Relaxed structures: Na2ZnS2

One point defect at a time was put into Na2ZnS2: Zn-on-Na antisite; S vacancy; Zn vacancy. The perfect cell has 30 atoms. Its lattice was held, and the atoms relaxed.

Na2ZnS2 (Ibam), relaxed in PBE (VASP):
{"group": "Ibam", "cell": {"a": 6.459, "b": 11.17, "c": 5.961}, "sites": [["Na", "8j", 0.1507, 0.142, 0], ["S", "8j", 0.2135, 0.3888, 0], ["Zn", "4b", 0, 0.5, 0.25]]}

A neutral Zn-on-Na antisite in Na2ZnS2 (Ibam), 30-atom cell, relaxed in PBE (VASP):
30
Lattice="-3.2296 5.585 -2.9807 -3.2296 -5.585 -2.9807 -6.4592 0 11.9227" pbc="T T T"
Zn -6.383 0.063 -4.473
Na -4.216 -1.641 -2.959
S -5.091 1.21 -2.892
Zn -6.468 -0.042 -1.449
Na -5.485 -4.045 -0.015
S -7.853 1.218 0.042
S -1.427 1.204 0.016
Na -4.232 1.581 -0.011
S -4.597 4.345 0.01
Na -2.201 -1.614 0.052
S -5.086 -1.289 0.053
Zn -6.467 -0.041 1.515
Na -7.428 -3.998 2.923
Na -8.7 1.589 2.873
Na -4.184 -1.603 2.963
S -7.873 -1.252 3.019
S -5.117 1.236 3.013
Na -5.503 3.991 2.961
Zn -6.496 -0.012 4.487
Zn -10.399 1.875 5.528
S -8.315 -4.296 6.003
Na -8.801 -1.532 5.969
S -11.578 -1.307 5.985
S -5.098 -1.233 5.969
S -7.92 1.26 5.999
Na -7.452 4.018 6.028
Zn -6.444 0.01 7.467
Na -8.801 1.557 8.861
S -7.762 -1.321 8.964
Zn -6.395 0.067 10.521

A neutral S vacancy in Na2ZnS2 (Ibam), 30-atom cell, relaxed in PBE (VASP):
29
Lattice="-3.2296 5.585 -2.9807 -3.2296 -5.585 -2.9807 -6.4592 0 11.9227" pbc="T T T"
Zn -6.468 0.051 -4.162
Na -4.218 -1.626 -2.901
Zn -6.28 0.331 -1.744
S -4.861 4.136 -0.183
S -5.12 -1.15 -0.15
S -7.922 1.19 -0.124
Na -5.566 -4.044 0.045
Na -2.311 -1.598 0.118
S -1.292 1.239 0.107
Na -4.097 1.571 0.222
Zn -6.526 0.002 1.372
Na -5.459 4.026 2.587
Na -4.373 -1.636 2.855
S -5.188 1.253 2.949
Na -8.701 1.574 2.867
Na -7.51 -4.008 2.956
S -7.814 -1.239 2.963
Zn -6.496 0.007 4.481
Na -10.629 1.591 5.85
Na -7.349 3.974 5.786
S -8.324 -4.392 6.03
Na -8.69 -1.599 5.957
S -5.13 -1.259 5.98
S -7.827 1.232 6.052
S -11.472 -1.154 6.197
Zn -6.47 -0.065 7.519
S -7.839 -1.251 9.086
Na -8.36 1.69 9.096
Zn -6.403 -0.087 10.591

A neutral Zn vacancy in Na2ZnS2 (Ibam), 30-atom cell, spin-polarized, relaxed in PBE (VASP):
{"group": "C2", "cell": {"a": 8.79, "b": 11.17, "c": 13.56, "beta": 104.26}, "sites": [["Na", "4c", 0.0113, 0.2714, 0.1317], ["Na", "4c", 0.0232, 0.0673, 0.6358], ["Na", "4c", 0.1046, 0.7728, 0.1443], ["Na", "4c", 0.1593, 0.564, 0.6995], ["Na", "4c", 0.1812, 0.7838, 0.4544], ["Na", "4c", 0.2305, 0.5355, 0.9624], ["S", "4c", 0.0466, 0.0259, 0.1653], ["S", "4c", 0.0692, 0.3144, 0.6549], ["S", "4c", 0.0947, 0.525, 0.1765], ["S", "4c", 0.1181, 0.8109, 0.6751], ["S", "4c", 0.2246, 0.5366, 0.4872], ["S", "4c", 0.2372, 0.7855, 0.9738], ["Zn", "2b", 0, 0.4237, 0.5], ["Zn", "4c", 0.1581, 0.4221, 0.3335], ["Zn", "4c", 0.1769, 0.9145, 0.8352]]}
